Computed properties of LiSnAs (R-3m)

The starting structure is a calculated one from the Alexandria database (agm005666758).

The geometry is from r2SCAN (VASP, 520 eV cutoff) under symmetry constraints. Values from PBEsol (Quantum ESPRESSO), the machine-learned potential SevenNet-0 and mBEEF (VASP) follow a separate relaxation.

Computing times, on virtual CPUs of a shared Intel Xeon server
Method | k-points | One run
r2SCAN (VASP) | 10×10×10 | not given
r2SCAN (GPAW) | 10×10×10 | 12 min on 8 CPUs
PBEsol (Quantum ESPRESSO) | 10×10×10 | not given
r2SCAN+D3(BJ) (VASP) | 10×10×10 | not given
mBEEF (VASP) | 10×10×10 | not given
HSEsol (VASP) | 6×6×6 | not given
HSE06 (VASP) | 10×10×10 | not given
SevenNet-0 | n/a | under 1 s on 1 CPU
One run is the wall time to compute the 6-atom cell from scratch, at fixed geometry with those k-points, plus any analysis of its bands, orbitals and charges, which differs between methods. HSE06 (VASP) takes its exact exchange from every second k-point along each axis.

mBEEF is a meta-GGA that was fitted to molecules, solids and adsorption together.

data_LiSnAs
_symmetry_space_group_name_H-M 'R-3m'
_symmetry_Int_Tables_number 166
_cell_length_a 4.213
_cell_length_b 4.213
_cell_length_c 26.056
_cell_angle_alpha 90
_cell_angle_beta 90
_cell_angle_gamma 120
loop_
_atom_site_label
_atom_site_fract_x
_atom_site_fract_y
_atom_site_fract_z
Li1 0 0 0.1995
As1 0 0 0.0969
Sn1 0 0 0.3764

At 0 K, SevenNet-0 finds no imaginary vibration in a supercell of 24 atoms.

Method | Formation energy (eV/atom) | Volume per atom (Å³) | Bulk modulus (GPa)
r2SCAN | −0.437 | 22.26 | n/a
PBEsol | −0.377 | 21.79 | n/a
SevenNet-0 | −0.400 | 23.26 | 33
mBEEF | −0.405 | 21.80 | n/a

It has no band gap in r2SCAN. It has none in HSE06 either.